Relaxed structures: NiZnSn8

Biaxial strain was applied to NiZnSn8 in the (100) plane. Positive strain is tensile. Indices refer to the conventional cell of the ordered crystal (C222). The atoms and the rest of the lattice relaxed, so that the only stress is the imposed one.

NiZnSn8 (C222), -0.75% biaxial strain in the (100) plane, relaxed in PBE:
{"group": "C222", "cell": {"a": 6.509, "b": 11.79, "c": 6.429}, "sites": [["Ni", "2a", 0, 0, 0], ["Sn", "8l", 0.1576, 0.1284, 0.6834], ["Sn", "8l", 0.1817, 0.3758, 0.1619], ["Zn", "2c", 0, 0.5, 0.5]]}

NiZnSn8 (C222), +0.75% biaxial strain in the (100) plane, relaxed in PBE:
{"group": "C222", "cell": {"a": 6.423, "b": 11.968, "c": 6.526}, "sites": [["Ni", "2a", 0, 0, 0], ["Sn", "8l", 0.161, 0.1278, 0.6852], ["Sn", "8l", 0.1834, 0.3753, 0.1619], ["Zn", "2c", 0, 0.5, 0.5]]}

NiZnSn8 (C222), +1.5% biaxial strain in the (100) plane, relaxed in PBE:
{"group": "C222", "cell": {"a": 6.39, "b": 12.057, "c": 6.575}, "sites": [["Ni", "2a", 0, 0, 0], ["Sn", "8l", 0.1627, 0.1275, 0.6862], ["Sn", "8l", 0.1843, 0.375, 0.162], ["Zn", "2c", 0, 0.5, 0.5]]}

NiZnSn8 (C222), +1.5% biaxial strain in the (100) plane, other dimensions held, relaxed in PBE:
{"group": "C222", "cell": {"a": 6.46, "b": 12.057, "c": 6.575}, "sites": [["Ni", "2a", 0, 0, 0], ["Sn", "8l", 0.1614, 0.1271, 0.6858], ["Sn", "8l", 0.1845, 0.3758, 0.1612], ["Zn", "2c", 0, 0.5, 0.5]]}
